Computed properties of CuSn2As3 (Cc)

The starting structure is a calculated one from the Alexandria database (agm005664209).

Structure relaxed by r2SCAN in our DFT code. Relaxed separately: PBEsol (our DFT code) and the machine-learned potential MACE-MPA-0.

Computing times, on virtual CPUs of a shared AMD EPYC server
Method | k-points | One run
r2SCAN (our DFT code) | 5×5×4 | 91 s on 2 CPUs
r2SCAN (VASP) | 5×5×4 | not given
PBEsol (our DFT code) | 5×5×4 | 2 min on 1 CPU
r2SCAN+D3(BJ) (our DFT code) | 5×5×4 | 2.1 min on 2 CPUs
HSE06 (our DFT code) | 2×2×2 | 95 s on 1 CPU
HSE06 (VASP) | 2×2×2 | not given
MACE-MPA-0 | n/a | under 1 s on 1 CPU
One run is the wall time to compute the 12-atom cell from scratch, at fixed geometry with those k-points, plus any analysis of its bands, orbitals and charges, which differs between methods. Semilocal runs correct the energies, forces and stresses of HSE06 (our DFT code) and HSE06 (VASP) for a coarse k-mesh, and a single run's time leaves them out.

{"space_group": "Cc (No. 9)", "abc_angstrom": [7.212, 12.489, 7.232], "angles": [90, 109.65, 90], "sites": [["Cu", "4a", 0.499, 0.4197, 0.4994], ["As", "4a", 0.1457, 0.4171, 0.3744], ["As", "4a", 0.1048, 0.2373, 0.876], ["As", "4a", 0.091, 0.0687, 0.3449], ["Sn", "4a", 0.4938, 0.7448, 0.4861], ["Sn", "4a", 0.4747, 0.0821, 0.4851]]}

Cu has 4 As at 2.36 to 2.40 Å; Sn has 4 As at 2.61 to 2.67 Å.

Formation energy (eV/atom): r2SCAN gives −0.107, PBEsol gives −0.038, MACE-MPA-0 gives −0.062
Volume per atom (Å³): r2SCAN gives 25.56, PBEsol gives 25.26, MACE-MPA-0 gives 26.30
Bulk modulus (GPa): PBEsol gives 63, MACE-MPA-0 gives 51
Shear modulus (GPa): PBEsol gives 27, MACE-MPA-0 gives 16
Debye temperature from elasticity (K): PBEsol gives 245, MACE-MPA-0 gives 194
Highest TO phonon at Γ (cm⁻¹): PBEsol gives 246, MACE-MPA-0 gives 223

It has no band gap in r2SCAN.

At 0 K, PBEsol finds no imaginary vibration at the zone centre.